Magnetic moments of KNiAsO4 (R-3)

The starting structure is Materials Project mp-559672.

Method
VASP relaxed the atoms and the lattice in PBE+U, with PBE PAW potentials (O, K_sv, Ni_pv, As), a 520 eV cutoff, Gaussian smearing of 0.05 eV, U = 6.2 eV on Ni d and 5×5×5 k-points along the computed cell's own vectors. r2SCAN was run once at that geometry, with no U, from the same starting spins. The spins are collinear and spin–orbit coupling is left out, so no moment has an orbital part. An atom's moment is the part within a sphere round it, so the atoms' moments needn't add up to the cell's. In a test, such moments on V to Ni lay typically 0.2 to 0.4 μB from measured ordered moments. In a test, a search of spin orders like the one below ended with antiparallel spins for three in four known antiferromagnets, and with parallel ones for seven in eight ferromagnets.

Computing times, on virtual CPUs of a shared Intel Xeon server
Method | k-points | Work | Runs | Total CPU time
PBE+U (VASP) | 5×5×5 | 1 cell of 14 atoms, relaxed | 7 | 4.1 h
r2SCAN (VASP) | 5×5×5 | 1 cell of 14 atoms, fixed geometry | 1 | 31 min
A total includes any relaxation, mostly from another method's geometry, and further runs for band edges, spin states, other properties or references, whose cells and meshes can differ.

The PBE+U formation energy is against the pure elements, each relaxed by the same method but with no U on Ni. It includes the fitted corrections of Wang et al. (2021) that the Materials Project uses: −0.687 eV for each O and −2.541 eV for each Ni. In a test on known compounds, such values lay typically 0.05 eV per atom from measured enthalpies, and over 0.18 in one case of ten. It doesn't show whether the crystal is stable against other compounds.

Structure
The crystal is trigonal (R-3). Its 14-atom cell in JSON:
{"lattice_angstrom": [[2.5321, 4.3857, 0.0], [-2.5321, 4.3857, 0.0], [0.0, -2.9238, 9.6483]], "species": ["O", "O", "O", "O", "O", "O", "O", "O", "K", "K", "Ni", "Ni", "As", "As"], "fractional": [[0.8808, 0.8808, 0.6425], [0.1192, 0.1192, 0.3575], [0.372, 0.0358, 0.125], [0.7172, 0.372, 0.125], [0.9642, 0.2828, 0.875], [0.628, 0.9642, 0.875], [0.0358, 0.7172, 0.125], [0.2828, 0.628, 0.875], [0.2111, 0.2111, 0.6332], [0.7889, 0.7889, 0.3668], [0.6651, 0.6651, 0.9954], [0.3349, 0.3349, 0.0046], [0.0604, 0.0604, 0.1811], [0.9396, 0.9396, 0.8189]]}

Spin moments in μB, in the same order of atoms:
PBE+U: 0.00 0.00 0.00 0.00 0.00 0.00 0.00 0.00 0.00 0.00 1.80 −1.80 0.00 0.00
r2SCAN: 0.00 0.00 0.00 0.00 0.00 0.00 0.00 0.00 0.00 0.00 1.69 −1.69 0.00 0.00

Results
Property | Method and value
Net spin moment of the 14-atom cell | PBE+U gives 0.00 μB, r2SCAN gives 0.00 μB
Formation energy | PBE+U gives −1.806 eV/atom
Volume | PBE+U gives 15.31 Å³ per atom

In PBE+U the state given has antiparallel spins that cancel, and a gap at the computed k-points. Its spins started with sizes of 3 μB on Ni. The crystal was first relaxed from a start with parallel spins, and two other patterns of signs were then tried at that geometry. The lower lay 3 meV per atom of Ni below the first state, so it was relaxed in its turn and is the one given. The first had parallel spins, with a net moment of 4.00 μB for this cell. So small a difference leaves the true order open. The relaxation kept the symmetry of the atoms and their starting spins. Any distortions of under 0.02 Å were then averaged out.

Experiment
The measured lattice constant a is 4.986 Å (quoted by Garlea et al., 2024), while PBE+U gives 5.064 Å. The measured lattice constant c is 28.619 Å (quoted by Garlea et al., 2024), while PBE+U gives 28.945 Å. The measured ordered moment of Ni is 1.8 μB (quoted by Garlea et al., 2024; it includes the orbital moment), while PBE+U gives 1.79 μB.